Relaxed structures: HfGe2SiO8

In HfGe2SiO8, a fraction x of the Hf atoms was replaced by Zr. Every composition used one cell of 24 atoms with 2 of these sites, and the atoms and the lattice relaxed.

ZrGe2SiO8 (P2/m), relaxed in PBEsol (VASP):
{"group": "P2/m", "cell": {"a": 4.452, "b": 2.928, "c": 9.055, "beta": 90.26}, "sites": [["Ge", "2n", 0.0006, 0.5, 0.7714], ["O", "2m", 0.1879, 0, 0.3238], ["O", "2m", 0.2068, 0, 0.8654], ["O", "2n", 0.2815, 0.5, 0.6123], ["O", "2n", 0.3187, 0.5, 0.0886], ["Si", "1d", 0.5, 0, 0], ["Zr", "1g", 0.5, 0, 0.5]]}
